Crystal record: AsSI (C2/m)

AsSI was modelled from SbSI (C2/m) by replacing Sb by As.

How was it computed?
Our DFT code relaxed the cell in r2SCAN+D3(BJ), with our DFT code's soft PAW datasets, plane waves to 500 eV, Gaussian smearing of 0.02 eV. A copy was also relaxed with the hybrid HSE06+D3(BJ) (our DFT code) and rVV10 (our DFT code).

Computing times, on virtual CPUs of a shared Intel Xeon server
Method | k-points | One run
r2SCAN+D3(BJ) (our DFT code) | 6×6×6 | 1.9 min on 1 CPU
r2SCAN+D3(BJ) (VASP) | 6×6×6 | not given
rVV10 (our DFT code) | 6×6×6 | 77 s on 1 CPU
GLLB-SC (GPAW) | 6×6×6 | not given
DSH (VASP) | 4×4×4 | not given
HSE06+D3(BJ) (our DFT code) | 4×4×4 | 83 s on 1 CPU
One run is the wall time to compute the 6-atom cell from scratch, at fixed geometry with those k-points, plus any analysis of its bands, orbitals and charges, which differs between methods. One run of DSH (VASP) leaves out the run for its permittivity. Semilocal runs correct the energies, forces and stresses of HSE06+D3(BJ) (our DFT code) for a coarse k-mesh, and a single run's time leaves them out.

A machine-learned potential finds that this structure, once disturbed, distorts and gains at least 11 meV per atom. Spin-orbit coupling is left out of the properties listed below, though the crystal holds I. The formation energy's elemental references include the I2 molecule and the S8 molecule. HSE06+D3(BJ) (our DFT code): In tests on layered crystals, this functional made a layer's own lattice about 1% too small, and put the layers about 3% too close. The HSE06+D3(BJ) k-mesh is coarse, which can put its gap about 0.05 eV off.

What does the calculation predict?
Band gap (eV): r2SCAN+D3(BJ) gives 1.47, HSE06+D3(BJ) gives 1.74, rVV10 gives 1.19
Formation energy (eV/atom): r2SCAN+D3(BJ) gives −0.330, HSE06+D3(BJ) gives −0.378, rVV10 gives −0.399
Volume per atom (Å³): r2SCAN+D3(BJ) gives 27.75, HSE06+D3(BJ) gives 25.65, rVV10 gives 28.49
Harmonic-mean electron mass (m_e): r2SCAN+D3(BJ) gives 0.242, HSE06+D3(BJ) gives 0.222

In r2SCAN+D3(BJ) the gap is indirect; the valence edge is mainly I p and S p; the conduction edge is mainly As p and I p.

What is known of its stability?
At 0 K, r2SCAN+D3(BJ) finds it unstable, with imaginary vibration at the zone centre (down to 73i cm⁻¹).

Where are the atoms?
The crystal is monoclinic (C2/m). Its primitive cell in extended XYZ format, in Å:
6
Lattice="0 -3.8531 0 -6.6815 1.9265 -0.0823 -0.8077 1.9265 -6.4776" pbc="T T T"
S -2.881 -1.927 -1.328
S -4.609 1.927 -5.232
As -4.785 -1.927 -0.105
As -2.705 1.927 -6.455
I -5.908 0 -2.016
I -1.581 0 -4.544